Relaxed structures: La4NiO8

In La4NiO8, every Ni atom was replaced by Pd or Pt. Each began in the structure of La4NiO8, and the atoms and the lattice relaxed within its symmetry.

La4PtO8 (Cmmm), held on the lattice of La4NiO8, relaxed in r2SCAN (VASP):
{"group": "Cmmm", "cell": {"a": 5.304, "b": 12.704, "c": 5.307}, "sites": [["La", "4i", 0, 0.1343, 0], ["La", "4j", 0, 0.3669, 0.5], ["O", "4i", 0, 0.3096, 0], ["O", "4j", 0, 0.1632, 0.5], ["O", "8o", 0.2317, 0.5, 0.2462], ["Pt", "2d", 0, 0, 0.5]]}
